Computed properties of Pt5Cu (Amm2)

Pt5Cu was derived from Pt5Cu (Cmmm) by relaxing it anew from a structure of space group Amm2.

r2SCAN: meta-GGA DFT (VASP), gave the structure
HSE06: hybrid DFT (VASP), at the r2SCAN geometry
PBEsol: plane-wave DFT (VASP), relaxed for itself
SevenNet-l3i5: machine-learned potential, relaxed for itself

Computing times, on virtual CPUs of a shared Intel Xeon server
Method | k-points | One run
r2SCAN (VASP) | 13×8×13 | 3.8 min on 12 CPUs
PBEsol (VASP) | 13×8×13 | 4.8 min on 2 CPUs
HLE17 (VASP) | 13×8×13 | 5.2 min on 8 CPUs
TPSS (VASP) | 13×8×13 | 8.2 min on 8 CPUs
HSE06 (VASP) | 12×8×12 | 5.8 h on 16 CPUs
SevenNet-l3i5 | n/a | under 1 s on 1 CPU
One run is the wall time to compute the 6-atom cell from scratch, at fixed geometry with those k-points, plus any analysis of its bands, orbitals and charges, which differs between methods. HSE06 (VASP) takes its exact exchange from every second k-point along each axis.

Optical values are for the mean permittivity over polarisations, from direct transitions, broadened by 0.1 eV or more, and lack excitons, local fields and phonons. They have a k-mesh of their own (22×14×22), which can leave them a few per cent off. Free electrons have Gaussian fillings of 0.2 eV here, and an assumed damping of 0.1 eV. In tests on known metals, the reflectance of orange or red light was typically 5 points off, but up to 30 in coloured ones such as copper and gold. In tests on known crystals, the index and extinction at 193 nm were typically 0.1 off, and at times 0.6. HSE06 tends to make a metal's bands too wide and its moments too large, so a GGA is often nearer to measurement. The density of states is a broadened average over interpolated bands, and can be 20% or more from the value at the Fermi level itself.

data_Pt5Cu
_symmetry_space_group_name_H-M 'Amm2'
_symmetry_Int_Tables_number 38
_cell_length_a 4.619
_cell_length_b 2.731
_cell_length_c 14.159
_cell_angle_alpha 90
_cell_angle_beta 90
_cell_angle_gamma 90
loop_
_atom_site_label
_atom_site_fract_x
_atom_site_fract_y
_atom_site_fract_z
Cu1 0.5 0 0.4439
Pt1 0 0 0.9977
Pt2 0 0 0.6652
Pt3 0 0 0.3326
Pt4 0.5 0 0.7835
Pt5 0.5 0 0.1047

Property | Method and value
Formation energy (eV/atom) | r2SCAN gives −0.010, PBEsol gives 0.005, SevenNet-l3i5 gives −0.021
Volume per atom (Å³) | r2SCAN gives 14.88, PBEsol gives 14.58, SevenNet-l3i5 gives 15.24
Reflectance at 589 nm (%) | r2SCAN gives 70.1, PBEsol gives 69.4
Refractive index at 589 nm | r2SCAN gives 2.19, PBEsol gives 2.21
Extinction coefficient at 193 nm | r2SCAN gives 1.41, PBEsol gives 1.33
Bulk modulus (GPa) | SevenNet-l3i5 gives 207
Density of states at E_F (states/eV per atom) | r2SCAN gives 1.47, HSE06 gives 0.83, PBEsol gives 1.56

It has no band gap in r2SCAN, and the states at the Fermi level are mainly Pt d. It has none in HSE06 either.

At 0 K, SevenNet-l3i5 finds no imaginary vibration in a supercell of 48 atoms. In r2SCAN another structure, of space group Cmmm, lies 88 meV/atom lower.